Relaxed structures: ZrNbRe2

Shear strain was applied to ZrNbRe2 between [100] and [001]. The strain is the decrease of the right angle between them, in hundredths of a radian. Only the atoms relaxed in the strained cells.

ZrNbRe2 (P4/mmm), relaxed in r2SCAN (our DFT code):
{"group": "P4/mmm", "cell": {"a": 3.233, "c": 6.512}, "sites": [["Nb", "1b", 0, 0, 0.5], ["Re", "2h", 0.5, 0.5, 0.2611], ["Zr", "1a", 0, 0, 0]]}

ZrNbRe2 (P4/mmm), relaxed in PBEsol (our DFT code):
{"group": "P4/mmm", "cell": {"a": 3.211, "c": 6.457}, "sites": [["Nb", "1b", 0, 0, 0.5], ["Re", "2h", 0.5, 0.5, 0.2602], ["Zr", "1a", 0, 0, 0]]}

ZrNbRe2 (P4/mmm), relaxed in mBEEF (VASP):
{"group": "P4/mmm", "cell": {"a": 3.202, "c": 6.448}, "sites": [["Nb", "1b", 0, 0, 0.5], ["Re", "2h", 0.5, 0.5, 0.2617], ["Zr", "1a", 0, 0, 0]]}

ZrNbRe2 (P4/mmm), relaxed in HSEsol (our DFT code):
{"group": "P4/mmm", "cell": {"a": 3.203, "c": 6.441}, "sites": [["Nb", "1b", 0, 0, 0.5], ["Re", "2h", 0.5, 0.5, 0.2613], ["Zr", "1a", 0, 0, 0]]}

ZrNbRe2 (P4/mmm), relaxed in HSE06 (our DFT code):
{"group": "P4/mmm", "cell": {"a": 3.222, "c": 6.484}, "sites": [["Nb", "1b", 0, 0, 0.5], ["Re", "2h", 0.5, 0.5, 0.2617], ["Zr", "1a", 0, 0, 0]]}

ZrNbRe2 (P4/mmm), relaxed in LDA (SIESTA):
{"group": "P4/mmm", "cell": {"a": 3.195, "c": 6.427}, "sites": [["Nb", "1b", 0, 0, 0.5], ["Re", "2h", 0.5, 0.5, 0.2598], ["Zr", "1a", 0, 0, 0]]}

ZrNbRe2 (P4/mmm), +1.12% shear strain between [100] and [001], relaxed in r2SCAN (our DFT code):
{"group": "P2/m", "cell": {"a": 3.233, "b": 3.233, "c": 6.512, "beta": 90.64}, "sites": [["Nb", "1c", 0, 0, 0.5], ["Re", "2n", 0.4999, 0.5, 0.7389], ["Zr", "1a", 0, 0, 0]]}

ZrNbRe2 (P4/mmm), +1.12% shear strain between [100] and [001], relaxed in PBEsol (our DFT code):
{"group": "P2/m", "cell": {"a": 3.211, "b": 3.211, "c": 6.457, "beta": 90.64}, "sites": [["Nb", "1c", 0, 0, 0.5], ["Re", "2n", 0.5, 0.5, 0.7398], ["Zr", "1a", 0, 0, 0]]}

ZrNbRe2 (P4/mmm), +1.12% shear strain between [100] and [001], relaxed in mBEEF (VASP):
{"group": "P2/m", "cell": {"a": 3.202, "b": 3.202, "c": 6.448, "beta": 90.64}, "sites": [["Nb", "1c", 0, 0, 0.5], ["Re", "2n", 0.4999, 0.5, 0.2617], ["Zr", "1a", 0, 0, 0]]}

ZrNbRe2 (P4/mmm), +1.12% shear strain between [100] and [001], relaxed in HSEsol (our DFT code):
{"group": "P2/m", "cell": {"a": 3.203, "b": 3.203, "c": 6.441, "beta": 90.64}, "sites": [["Nb", "1c", 0, 0, 0.5], ["Re", "2n", 0.4999, 0.5, 0.7387], ["Zr", "1a", 0, 0, 0]]}

ZrNbRe2 (P4/mmm), +1.12% shear strain between [100] and [001], relaxed in HSE06 (our DFT code):
{"group": "P2/m", "cell": {"a": 3.222, "b": 3.222, "c": 6.484, "beta": 90.64}, "sites": [["Nb", "1c", 0, 0, 0.5], ["Re", "2n", 0.4998, 0.5, 0.7383], ["Zr", "1a", 0, 0, 0]]}

ZrNbRe2 (P4/mmm), +2.25% shear strain between [100] and [001], relaxed in r2SCAN (our DFT code):
{"group": "P2/m", "cell": {"a": 3.233, "b": 3.233, "c": 6.512, "beta": 91.29}, "sites": [["Nb", "1c", 0, 0, 0.5], ["Re", "2n", 0.4998, 0.5, 0.7389], ["Zr", "1a", 0, 0, 0]]}

ZrNbRe2 (P4/mmm), +2.25% shear strain between [100] and [001], relaxed in PBEsol (our DFT code):
{"group": "P2/m", "cell": {"a": 3.211, "b": 3.211, "c": 6.458, "beta": 91.29}, "sites": [["Nb", "1c", 0, 0, 0.5], ["Re", "2n", 0.5, 0.5, 0.7398], ["Zr", "1a", 0, 0, 0]]}

ZrNbRe2 (P4/mmm), +2.25% shear strain between [100] and [001], relaxed in mBEEF (VASP):
{"group": "P2/m", "cell": {"a": 3.202, "b": 3.202, "c": 6.448, "beta": 91.29}, "sites": [["Nb", "1c", 0, 0, 0.5], ["Re", "2n", 0.4999, 0.5, 0.2617], ["Zr", "1a", 0, 0, 0]]}

ZrNbRe2 (P4/mmm), +2.25% shear strain between [100] and [001], relaxed in HSEsol (our DFT code):
{"group": "P2/m", "cell": {"a": 3.203, "b": 3.203, "c": 6.441, "beta": 91.29}, "sites": [["Nb", "1c", 0, 0, 0.5], ["Re", "2n", 0.4997, 0.5, 0.7387], ["Zr", "1a", 0, 0, 0]]}

ZrNbRe2 (P4/mmm), +2.25% shear strain between [100] and [001], relaxed in HSE06 (our DFT code):
{"group": "P2/m", "cell": {"a": 3.222, "b": 3.222, "c": 6.484, "beta": 91.29}, "sites": [["Nb", "1c", 0, 0, 0.5], ["Re", "2n", 0.4997, 0.5, 0.7383], ["Zr", "1a", 0, 0, 0]]}

ZrNbRe2 (P4/mmm), +3.38% shear strain between [100] and [001], relaxed in r2SCAN (our DFT code):
{"group": "P2/m", "cell": {"a": 3.234, "b": 3.233, "c": 6.513, "beta": 91.94}, "sites": [["Nb", "1c", 0, 0, 0.5], ["Re", "2n", 0.4998, 0.5, 0.7389], ["Zr", "1a", 0, 0, 0]]}

ZrNbRe2 (P4/mmm), +3.38% shear strain between [100] and [001], relaxed in PBEsol (our DFT code):
{"group": "P2/m", "cell": {"a": 3.212, "b": 3.211, "c": 6.458, "beta": 91.94}, "sites": [["Nb", "1c", 0, 0, 0.5], ["Re", "2n", 0.4999, 0.5, 0.7398], ["Zr", "1a", 0, 0, 0]]}

ZrNbRe2 (P4/mmm), +3.38% shear strain between [100] and [001], relaxed in mBEEF (VASP):
{"group": "P2/m", "cell": {"a": 3.202, "b": 3.202, "c": 6.449, "beta": 91.94}, "sites": [["Nb", "1c", 0, 0, 0.5], ["Re", "2n", 0.4998, 0.5, 0.2617], ["Zr", "1a", 0, 0, 0]]}

ZrNbRe2 (P4/mmm), +3.38% shear strain between [100] and [001], relaxed in HSEsol (our DFT code):
{"group": "P2/m", "cell": {"a": 3.203, "b": 3.203, "c": 6.441, "beta": 91.94}, "sites": [["Nb", "1c", 0, 0, 0.5], ["Re", "2n", 0.4996, 0.5, 0.7387], ["Zr", "1a", 0, 0, 0]]}

ZrNbRe2 (P4/mmm), +3.38% shear strain between [100] and [001], relaxed in HSE06 (our DFT code):
{"group": "P2/m", "cell": {"a": 3.223, "b": 3.222, "c": 6.485, "beta": 91.94}, "sites": [["Nb", "1c", 0, 0, 0.5], ["Re", "2n", 0.4995, 0.5, 0.7384], ["Zr", "1a", 0, 0, 0]]}

ZrNbRe2 (P4/mmm), +3.38% shear strain between [100] and [001], relaxed in LDA (SIESTA):
{"group": "P2/m", "cell": {"a": 3.195, "b": 3.195, "c": 6.428, "beta": 91.94}, "sites": [["Nb", "1c", 0, 0, 0.5], ["Re", "2n", 0.4999, 0.5, 0.7402], ["Zr", "1a", 0, 0, 0]]}
